Relaxed structures: Rh2CuGe

In Rh2CuGe, every Cu atom was replaced by Ni, Ag or Au. Each began in the structure of Rh2CuGe, and the atoms and the lattice relaxed within its symmetry.

Rh2CuGe (P4/mmm), relaxed in PBEsol:
{"group": "P4/mmm", "cell": {"a": 4.198, "c": 2.948}, "sites": [["Cu", "1a", 0, 0, 0], ["Ge", "1c", 0.5, 0.5, 0], ["Rh", "2e", 0, 0.5, 0.5]]}

Rh2CuGe (P4/mmm), relaxed in r2SCAN+rVV10:
{"group": "P4/mmm", "cell": {"a": 4.198, "c": 2.952}, "sites": [["Cu", "1a", 0, 0, 0], ["Ge", "1c", 0.5, 0.5, 0], ["Rh", "2e", 0, 0.5, 0.5]]}

Rh2CuGe (P4/mmm), relaxed in HSE06:
{"group": "P4/mmm", "cell": {"a": 4.201, "c": 2.962}, "sites": [["Cu", "1a", 0, 0, 0], ["Ge", "1c", 0.5, 0.5, 0], ["Rh", "2e", 0, 0.5, 0.5]]}

Rh2NiGe (P4/mmm), unstable to distortion according to a learned potential, relaxed in PBEsol:
{"group": "P4/mmm", "cell": {"a": 3.885, "c": 3.39}, "sites": [["Ge", "1c", 0.5, 0.5, 0], ["Ni", "1a", 0, 0, 0], ["Rh", "2e", 0, 0.5, 0.5]]}

Rh2NiGe (P4/mmm), unstable to distortion according to a learned potential, relaxed in r2SCAN+rVV10:
{"group": "P4/mmm", "cell": {"a": 3.903, "c": 3.365}, "sites": [["Ge", "1c", 0.5, 0.5, 0], ["Ni", "1a", 0, 0, 0], ["Rh", "2e", 0, 0.5, 0.5]]}

Rh2NiGe (P4/mmm), unstable to distortion according to a learned potential, relaxed in HSE06:
{"group": "P4/mmm", "cell": {"a": 3.896, "c": 3.374}, "sites": [["Ge", "1c", 0.5, 0.5, 0], ["Ni", "1a", 0, 0, 0], ["Rh", "2e", 0, 0.5, 0.5]]}

Rh2AgGe (P4/mmm), unstable to distortion according to a learned potential, relaxed in PBEsol:
{"group": "P4/mmm", "cell": {"a": 4.379, "c": 2.994}, "sites": [["Ag", "1a", 0, 0, 0], ["Ge", "1c", 0.5, 0.5, 0], ["Rh", "2e", 0, 0.5, 0.5]]}

Rh2AgGe (P4/mmm), unstable to distortion according to a learned potential, relaxed in r2SCAN+rVV10:
{"group": "P4/mmm", "cell": {"a": 4.386, "c": 3.001}, "sites": [["Ag", "1a", 0, 0, 0], ["Ge", "1c", 0.5, 0.5, 0], ["Rh", "2e", 0, 0.5, 0.5]]}

Rh2AgGe (P4/mmm), unstable to distortion according to a learned potential, relaxed in HSE06:
{"group": "P4/mmm", "cell": {"a": 4.379, "c": 3.02}, "sites": [["Ag", "1a", 0, 0, 0], ["Ge", "1c", 0.5, 0.5, 0], ["Rh", "2e", 0, 0.5, 0.5]]}

Rh2AuGe (P4/mmm), unstable to distortion according to a learned potential, relaxed in PBEsol:
{"group": "P4/mmm", "cell": {"a": 4.419, "c": 2.999}, "sites": [["Au", "1a", 0, 0, 0], ["Ge", "1c", 0.5, 0.5, 0], ["Rh", "2e", 0, 0.5, 0.5]]}

Rh2AuGe (P4/mmm), unstable to distortion according to a learned potential, relaxed in r2SCAN+rVV10:
{"group": "P4/mmm", "cell": {"a": 4.434, "c": 2.994}, "sites": [["Au", "1a", 0, 0, 0], ["Ge", "1c", 0.5, 0.5, 0], ["Rh", "2e", 0, 0.5, 0.5]]}

Rh2AuGe (P4/mmm), unstable to distortion according to a learned potential, relaxed in HSE06:
{"group": "P4/mmm", "cell": {"a": 4.418, "c": 3.013}, "sites": [["Au", "1a", 0, 0, 0], ["Ge", "1c", 0.5, 0.5, 0], ["Rh", "2e", 0, 0.5, 0.5]]}

Rh2AuGe (P4/mmm), held on the lattice of Rh2CuGe, relaxed in r2SCAN:
{"group": "P4/mmm", "cell": {"a": 4.212, "c": 2.961}, "sites": [["Au", "1a", 0, 0, 0], ["Ge", "1c", 0.5, 0.5, 0], ["Rh", "2e", 0, 0.5, 0.5]]}

Rh2AuGe (P4/mmm), held on the lattice of Rh2CuGe, relaxed in PBEsol:
{"group": "P4/mmm", "cell": {"a": 4.198, "c": 2.948}, "sites": [["Au", "1a", 0, 0, 0], ["Ge", "1c", 0.5, 0.5, 0], ["Rh", "2e", 0, 0.5, 0.5]]}

Rh2AuGe (P4/mmm), held on the lattice of Rh2CuGe, relaxed in r2SCAN+rVV10:
{"group": "P4/mmm", "cell": {"a": 4.198, "c": 2.952}, "sites": [["Au", "1a", 0, 0, 0], ["Ge", "1c", 0.5, 0.5, 0], ["Rh", "2e", 0, 0.5, 0.5]]}

Rh2AuGe (P4/mmm), held on the lattice of Rh2CuGe, relaxed in HSE06:
{"group": "P4/mmm", "cell": {"a": 4.201, "c": 2.962}, "sites": [["Au", "1a", 0, 0, 0], ["Ge", "1c", 0.5, 0.5, 0], ["Rh", "2e", 0, 0.5, 0.5]]}
